Relaxed structures: Sc4SnC2Se

One point defect at a time was put into Sc4SnC2Se: C vacancy; Sc vacancy (site 1 of 2); Sn-on-Se antisite. The perfect cell has 32 atoms. Its lattice was held, and the atoms relaxed.

A neutral C vacancy in Sc4SnC2Se (P-6m2), 32-atom cell, relaxed in r2SCAN:
{"group": "P3m1", "cell": {"a": 6.885, "c": 13.558}, "sites": [["C", "1a", 0, 0, 0.73], ["C", "3d", 0, 0.5, 0.2701], ["C", "3d", 0.5, 0.0001, 0.7298], ["Sc", "1b", "1/3", "2/3", 0.1797], ["Sc", "1b", "1/3", "2/3", 0.8183], ["Sc", "1c", "2/3", "1/3", 0.3626], ["Sc", "1c", "2/3", "1/3", 0.639], ["Sc", "3d", 0.1657, 0.3315, 0.6404], ["Sc", "3d", 0.1748, 0.3496, 0.3632], ["Sc", "3d", 0.3332, 0.1666, 0.8181], ["Sc", "3d", 0.3504, 0.1752, 0.179], ["Se", "1b", "1/3", "2/3", 0.501], ["Se", "3d", 0.3303, 0.1651, 0.4982], ["Sn", "1c", "2/3", "1/3", 0.9983], ["Sn", "3d", 0.164, 0.328, 0.0013]]}

A neutral C vacancy in Sc4SnC2Se (P-6m2), 32-atom cell, relaxed in PBEsol:
{"group": "P3m1", "cell": {"a": 6.805, "c": 13.486}, "sites": [["C", "1a", 0, 0, 0.73], ["C", "3d", 0.5, 0, 0.2702], ["C", "3d", 0.5001, 0.0002, 0.7297], ["Sc", "1b", "1/3", "2/3", 0.1804], ["Sc", "1b", "1/3", "2/3", 0.8174], ["Sc", "1c", "2/3", "1/3", 0.3632], ["Sc", "1c", "2/3", "1/3", 0.6384], ["Sc", "3d", 0.1658, 0.3316, 0.6398], ["Sc", "3d", 0.1742, 0.3484, 0.3634], ["Sc", "3d", 0.3332, 0.1666, 0.8174], ["Sc", "3d", 0.3489, 0.1745, 0.1801], ["Se", "1b", "1/3", "2/3", 0.5009], ["Se", "3d", 0.3303, 0.1651, 0.4984], ["Sn", "1c", "2/3", "1/3", 0.9986], ["Sn", "3d", 0.1648, 0.3297, 0.0012]]}

A neutral Sc vacancy (site 1 of 2) in Sc4SnC2Se (P-6m2), 32-atom cell, relaxed in r2SCAN:
{"group": "P3m1", "cell": {"a": 6.885, "c": 13.558}, "sites": [["C", "1b", "1/3", "2/3", 0.2757], ["C", "1b", "1/3", "2/3", 0.7293], ["C", "3d", 0.3341, 0.1671, 0.73], ["C", "3d", 0.3552, 0.1776, 0.2641], ["Sc", "1a", 0, 0, 0.6352], ["Sc", "1c", "2/3", "1/3", 0.1781], ["Sc", "1c", "2/3", "1/3", 0.8152], ["Sc", "3d", 0.0036, 0.5018, 0.6355], ["Sc", "3d", 0.1612, 0.3224, 0.194], ["Sc", "3d", 0.1669, 0.3339, 0.8139], ["Sc", "3d", 0.5021, 0.0043, 0.3618], ["Se", "1c", "2/3", "1/3", 0.5007], ["Se", "3d", 0.1642, 0.3284, 0.5009], ["Sn", "1a", 0, 0, 0.0026], ["Sn", "3d", 0.0188, 0.5094, 0.0003]]}

A neutral Sc vacancy (site 1 of 2) in Sc4SnC2Se (P-6m2), 32-atom cell, relaxed in PBEsol:
{"group": "P3m1", "cell": {"a": 6.805, "c": 13.486}, "sites": [["C", "1c", "2/3", "1/3", 0.2748], ["C", "1c", "2/3", "1/3", 0.7299], ["C", "3d", 0.1558, 0.3117, 0.2644], ["C", "3d", 0.1663, 0.3326, 0.7299], ["Sc", "1a", 0, 0, 0.1779], ["Sc", "1a", 0, 0, 0.816], ["Sc", "1b", "1/3", "2/3", 0.6368], ["Sc", "3d", 0.0104, 0.5052, 0.1924], ["Sc", "3d", 0.3292, 0.1646, 0.3613], ["Sc", "3d", 0.3365, 0.1682, 0.6363], ["Sc", "3d", 0.5003, 0.0005, 0.8152], ["Se", "1a", 0, 0, 0.5006], ["Se", "3d", 0.0063, 0.5032, 0.5002], ["Sn", "1b", "1/3", "2/3", 0.0022], ["Sn", "3d", 0.3444, 0.1722, 0.0002]]}

A neutral Sn-on-Se antisite in Sc4SnC2Se (P-6m2), 32-atom cell, relaxed in r2SCAN:
{"group": "P-6m2", "cell": {"a": 6.885, "c": 13.558}, "sites": [["C", "2h", "1/3", "2/3", 0.2635], ["C", "6n", 0.33, 0.165, 0.2649], ["Sc", "2g", 0, 0, 0.3564], ["Sc", "2i", "2/3", "1/3", 0.1789], ["Sc", "6n", 0.007, 0.5035, 0.3511], ["Sc", "6n", 0.1648, 0.3297, 0.1762], ["Se", "3k", 0.1673, 0.3346, 0.5], ["Sn", "1a", 0, 0, 0], ["Sn", "1f", "2/3", "1/3", 0.5], ["Sn", "3j", 0.503, 0.0061, 0]]}

A neutral Sn-on-Se antisite in Sc4SnC2Se (P-6m2), 32-atom cell, relaxed in PBEsol:
{"group": "P-6m2", "cell": {"a": 6.805, "c": 13.486}, "sites": [["C", "2i", "2/3", "1/3", 0.2633], ["C", "6n", 0.1682, 0.3364, 0.265], ["Sc", "2g", 0, 0, 0.179], ["Sc", "2h", "1/3", "2/3", 0.357], ["Sc", "6n", 0.0038, 0.5019, 0.1768], ["Sc", "6n", 0.3408, 0.1704, 0.3512], ["Se", "3k", 0.5008, 0.0016, 0.5], ["Sn", "1b", 0, 0, 0.5], ["Sn", "1c", "1/3", "2/3", 0], ["Sn", "3j", 0.3302, 0.1651, 0]]}
